Crystal record: LiMnF4 (Pbcn)

The starting structure is Materials Project mp-761183.

Method
VASP relaxed the atoms and the lattice in PBE+U, with PBE PAW potentials (Li_sv, F, Mn_pv), a 520 eV cutoff, Gaussian smearing of 0.05 eV, U = 3.9 eV on Mn d and 5×2×5 k-points along the computed cell's own vectors. r2SCAN was run once at that geometry, with no U, from the same starting spins. The spins are collinear and spin–orbit coupling is left out, so no moment has an orbital part. An atom's moment is the part within a sphere round it, so the atoms' moments needn't add up to the cell's. In a test, such moments on V to Ni lay typically 0.2 to 0.4 μB from measured ordered moments. In a test, a search of spin orders like the one below ended with antiparallel spins for three in four known antiferromagnets, and with parallel ones for seven in eight ferromagnets.

Computing times, on virtual CPUs of a shared server
Method | k-points | Work | Runs | Total CPU time
PBE+U (VASP) | 5×2×5 | 1 cell of 24 atoms, relaxed | 4 | 2.1 h
r2SCAN (VASP) | 5×2×5 | 1 cell of 24 atoms, fixed geometry | 1 | 82 min
A total includes any relaxation, mostly from another method's geometry, and further runs for band edges, spin states, other properties or references, whose cells and meshes can differ.

The PBE+U formation energy is against the pure elements, each relaxed by the same method but with no U on Mn. It includes the fitted corrections of Wang et al. (2021) that the Materials Project uses: −0.462 eV for each F and −1.668 eV for each Mn. In a test on known compounds, such values lay typically 0.05 eV per atom from measured enthalpies, and over 0.18 in one case of ten. It doesn't show whether the crystal is stable against other compounds.

Structure
The crystal is orthorhombic (Pbcn). Its 24-atom cell in extended XYZ format, in Å:
24
Lattice="4.6081 0 0 0 11.3235 0 0 0 5.1182" pbc="T T T"
Li 0 10.674 1.28
Li 0 0.649 3.839
Li 2.304 5.012 1.28
Li 2.304 6.311 3.839
F 1.021 9.097 2.058
F 1.021 2.227 4.617
F 1.178 10.586 4.608
F 1.178 0.737 2.049
F 1.126 4.924 4.608
F 1.126 6.399 2.049
F 1.283 7.889 4.617
F 1.283 3.435 2.058
F 3.325 3.435 0.501
F 3.325 7.889 3.06
F 3.482 6.399 0.51
F 3.482 4.924 3.069
F 3.43 10.586 3.069
F 3.43 0.737 0.51
F 3.587 9.097 0.501
F 3.587 2.227 3.06
Mn 0 7.681 1.28
Mn 0 3.643 3.839
Mn 2.304 2.019 1.28
Mn 2.304 9.305 3.839

Spin moments in μB, in the same order of atoms:
PBE+U: 0.00 0.00 0.00 0.00 0.02 0.02 0.00 0.00 0.00 0.00 0.02 0.02 0.02 0.02 0.00 0.00 0.00 0.00 0.02 0.02 3.86 3.86 3.86 3.86
r2SCAN: 0.00 0.00 0.00 0.00 0.03 0.03 0.02 0.02 0.02 0.02 0.03 0.03 0.03 0.03 0.02 0.02 0.02 0.02 0.03 0.03 3.78 3.78 3.78 3.78

Results
Net spin moment of the 24-atom cell: PBE+U gives 16.00 μB, r2SCAN gives 16.00 μB
Formation energy: PBE+U gives −2.941 eV/atom
Volume: PBE+U gives 11.13 Å³ per atom

In PBE+U the state given has parallel spins, and a gap at the computed k-points. Its spins started with sizes of 5 μB on Mn. The crystal was first relaxed from a start with parallel spins, and two other patterns of signs were then tried at that geometry. The first state is the one given. The nearest other had antiparallel spins that cancel, and lay within 1 meV per atom of Mn of it, above or below. So small a difference leaves the true order open. The relaxation kept the symmetry of the atoms and their starting spins. Any distortions of under 0.02 Å were then averaged out.